Relaxed structures: Ag2ZnSnS4

In Ag2ZnSnS4, every Zn atom was replaced by Ca, Cd or Hg. Each began in the structure of Ag2ZnSnS4, and the atoms and the lattice relaxed within its symmetry.

Ag2ZnSnS4 (I-42m), relaxed in optB86b-vdW (VASP):
{"group": "I-42m", "cell": {"a": 5.499, "c": 12.119}, "sites": [["Ag", "4d", 0, 0.5, 0.25], ["S", "8i", 0.243, 0.243, 0.1167], ["Sn", "2b", 0, 0, 0.5], ["Zn", "2a", 0, 0, 0]]}

Ag2ZnSnS4 (I-42m), relaxed in MS0 (VASP):
{"group": "I-42m", "cell": {"a": 5.52, "c": 12.104}, "sites": [["Ag", "4d", 0, 0.5, 0.25], ["S", "8i", 0.2447, 0.2447, 0.1153], ["Sn", "2b", 0, 0, 0.5], ["Zn", "2a", 0, 0, 0]]}

Ag2ZnSnS4 (I-42m), relaxed in LDA (CP2K):
{"group": "I-42m", "cell": {"a": 5.42, "c": 11.773}, "sites": [["Ag", "4d", 0, 0.5, 0.25], ["S", "8i", 0.2428, 0.2428, 0.1176], ["Sn", "2b", 0, 0, 0.5], ["Zn", "2a", 0, 0, 0]]}

Ag2CaSnS4 (I-42m), relaxed in MS0 (VASP):
{"group": "I-42m", "cell": {"a": 6.153, "c": 10.928}, "sites": [["Ag", "4d", 0, 0.5, 0.25], ["Ca", "2a", 0, 0, 0], ["S", "8i", 0.2255, 0.2255, 0.6286], ["Sn", "2b", 0, 0, 0.5]]}

Ag2CaSnS4 (I-42m), relaxed in LDA (CP2K):
{"group": "I-42m", "cell": {"a": 6.057, "c": 10.493}, "sites": [["Ag", "4d", 0, 0.5, 0.25], ["Ca", "2a", 0, 0, 0], ["S", "8i", 0.2271, 0.2271, 0.6315], ["Sn", "2b", 0, 0, 0.5]]}

Ag2CdSnS4 (I-42m), relaxed in r2SCAN (our DFT code):
{"group": "I-42m", "cell": {"a": 5.738, "c": 11.945}, "sites": [["Ag", "4d", 0, 0.5, 0.25], ["Cd", "2a", 0, 0, 0], ["S", "8i", 0.2395, 0.2395, 0.6211], ["Sn", "2b", 0, 0, 0.5]]}

Ag2CdSnS4 (I-42m), relaxed in PBEsol (our DFT code):
{"group": "I-42m", "cell": {"a": 5.705, "c": 11.684}, "sites": [["Ag", "4d", 0, 0.5, 0.25], ["Cd", "2a", 0, 0, 0], ["S", "8i", 0.2417, 0.2417, 0.6242], ["Sn", "2b", 0, 0, 0.5]]}

Ag2CdSnS4 (I-42m), relaxed in MS0 (VASP):
{"group": "I-42m", "cell": {"a": 5.762, "c": 11.915}, "sites": [["Ag", "4d", 0, 0.5, 0.25], ["Cd", "2a", 0, 0, 0], ["S", "8i", 0.2393, 0.2393, 0.6217], ["Sn", "2b", 0, 0, 0.5]]}

Ag2CdSnS4 (I-42m), relaxed in HSE06 (VASP):
{"group": "I-42m", "cell": {"a": 5.75, "c": 11.992}, "sites": [["Ag", "4d", 0, 0.5, 0.25], ["Cd", "2a", 0, 0, 0], ["S", "8i", 0.2381, 0.2381, 0.6197], ["Sn", "2b", 0, 0, 0.5]]}

Ag2CdSnS4 (I-42m), relaxed in LDA (CP2K):
{"group": "I-42m", "cell": {"a": 5.665, "c": 11.563}, "sites": [["Ag", "4d", 0, 0.5, 0.25], ["Cd", "2a", 0, 0, 0], ["S", "8i", 0.2403, 0.2403, 0.6248], ["Sn", "2b", 0, 0, 0.5]]}

Ag2HgSnS4 (I-42m), relaxed in r2SCAN (our DFT code):
{"group": "I-42m", "cell": {"a": 5.755, "c": 11.943}, "sites": [["Ag", "4d", 0, 0.5, 0.25], ["Hg", "2a", 0, 0, 0], ["S", "8i", 0.2379, 0.2379, 0.6222], ["Sn", "2b", 0, 0, 0.5]]}

Ag2HgSnS4 (I-42m), relaxed in PBEsol (our DFT code):
{"group": "I-42m", "cell": {"a": 5.724, "c": 11.681}, "sites": [["Ag", "4d", 0, 0.5, 0.25], ["Hg", "2a", 0, 0, 0], ["S", "8i", 0.2404, 0.2404, 0.6254], ["Sn", "2b", 0, 0, 0.5]]}

Ag2HgSnS4 (I-42m), relaxed in optB86b-vdW (VASP):
{"group": "I-42m", "cell": {"a": 5.78, "c": 11.838}, "sites": [["Ag", "4d", 0, 0.5, 0.25], ["Hg", "2a", 0, 0, 0], ["S", "8i", 0.2389, 0.2389, 0.6249], ["Sn", "2b", 0, 0, 0.5]]}

Ag2HgSnS4 (I-42m), relaxed in MS0 (VASP):
{"group": "I-42m", "cell": {"a": 5.767, "c": 11.934}, "sites": [["Ag", "4d", 0, 0.5, 0.25], ["Hg", "2a", 0, 0, 0], ["S", "8i", 0.2386, 0.2386, 0.6225], ["Sn", "2b", 0, 0, 0.5]]}

Ag2HgSnS4 (I-42m), relaxed in HSE06 (VASP):
{"group": "I-42m", "cell": {"a": 5.756, "c": 12.02}, "sites": [["Ag", "4d", 0, 0.5, 0.25], ["Hg", "2a", 0, 0, 0], ["S", "8i", 0.2373, 0.2373, 0.6204], ["Sn", "2b", 0, 0, 0.5]]}

Ag2HgSnS4 (I-42m), relaxed in LDA (CP2K):
{"group": "I-42m", "cell": {"a": 5.674, "c": 11.562}, "sites": [["Ag", "4d", 0, 0.5, 0.25], ["Hg", "2a", 0, 0, 0], ["S", "8i", 0.2398, 0.2398, 0.6256], ["Sn", "2b", 0, 0, 0.5]]}

Ag2CdSnS4 (I-42m), held on the lattice of Ag2ZnSnS4, relaxed in r2SCAN (our DFT code):
{"group": "I-42m", "cell": {"a": 5.482, "c": 12.201}, "sites": [["Ag", "4d", 0, 0.5, 0.25], ["Cd", "2a", 0, 0, 0], ["S", "8i", 0.2414, 0.2414, 0.6217], ["Sn", "2b", 0, 0, 0.5]]}

Ag2CdSnS4 (I-42m), held on the lattice of Ag2ZnSnS4, relaxed in PBEsol (our DFT code):
{"group": "I-42m", "cell": {"a": 5.474, "c": 11.879}, "sites": [["Ag", "4d", 0, 0.5, 0.25], ["Cd", "2a", 0, 0, 0], ["S", "8i", 0.2434, 0.2434, 0.6245], ["Sn", "2b", 0, 0, 0.5]]}

Ag2CdSnS4 (I-42m), held on the lattice of Ag2ZnSnS4, relaxed in MS0 (VASP):
{"group": "I-42m", "cell": {"a": 5.52, "c": 12.103}, "sites": [["Ag", "4d", 0, 0.5, 0.25], ["Cd", "2a", 0, 0, 0], ["S", "8i", 0.2413, 0.2413, 0.6225], ["Sn", "2b", 0, 0, 0.5]]}

Ag2CdSnS4 (I-42m), held on the lattice of Ag2ZnSnS4, relaxed in HSE06 (VASP):
{"group": "I-42m", "cell": {"a": 5.511, "c": 12.213}, "sites": [["Ag", "4d", 0, 0.5, 0.25], ["Cd", "2a", 0, 0, 0], ["S", "8i", 0.2401, 0.2401, 0.6205], ["Sn", "2b", 0, 0, 0.5]]}

Ag2CdSnS4 (I-42m), held on the lattice of Ag2ZnSnS4, relaxed in LDA (CP2K):
{"group": "I-42m", "cell": {"a": 5.42, "c": 11.773}, "sites": [["Ag", "4d", 0, 0.5, 0.25], ["Cd", "2a", 0, 0, 0], ["S", "8i", 0.242, 0.242, 0.6247], ["Sn", "2b", 0, 0, 0.5]]}
